Relaxed structures: InCr3O4Cl4

Sheets with different numbers of (001) layers were taken from layered InCr3O4Cl4, stacked as in the bulk. Indices refer to the conventional cell of the ordered crystal (Fmm2). Each sheet stands free in vacuum, and its atoms and in-plane lattice relaxed.

A sheet of InCr3O4Cl4 (Fmm2), 1 layer, spin-polarized, relaxed in rev-vdW-DF2 (VASP):
12
Lattice="5.0963 -0.0044 0 -0.8207 5.0298 0 0 0 18.2287" pbc="T T F"
Cl 3.655 1.222 6.495
Cl 0.62 3.804 6.495
Cr 2.548 -0.002 8.147
Cr -0.41 2.515 8.147
O 1.133 1.331 8.591
O 3.143 3.694 8.591
O 3.593 1.275 9.382
O 0.683 3.75 9.382
Cr 2.138 2.513 9.815
In 0 0 10.134
Cl 1.176 1.382 11.738
Cl 3.1 3.643 11.738

A sheet of InCr3O4Cl4 (Fmm2), 2 layers, spin-polarized, relaxed in rev-vdW-DF2 (VASP):
24
Lattice="5.0976 -0.0027 0 -0.8193 5.0313 0 0 0 26.0749" pbc="T T F"
Cl 3.657 1.223 6.46
Cl 0.621 3.805 6.46
Cr 2.549 -0.001 8.112
Cr -0.41 2.516 8.112
O 1.134 1.333 8.555
O 3.144 3.696 8.555
O 3.594 1.276 9.346
O 0.684 3.752 9.346
Cr 2.139 2.514 9.779
In 0 0 10.097
Cl 1.176 1.382 11.701
Cl 3.103 3.647 11.701
Cl 3.591 1.279 14.379
Cl 0.687 3.749 14.379
Cr 2.549 -0.001 16.03
Cr -0.41 2.516 16.03
O 1.006 1.183 16.473
O 3.272 3.846 16.473
O 3.643 1.235 17.264
O 0.635 3.794 17.264
Cr 0 0 17.697
In 2.139 2.514 18.016
Cl 0.963 1.131 19.619
Cl 3.316 3.897 19.619
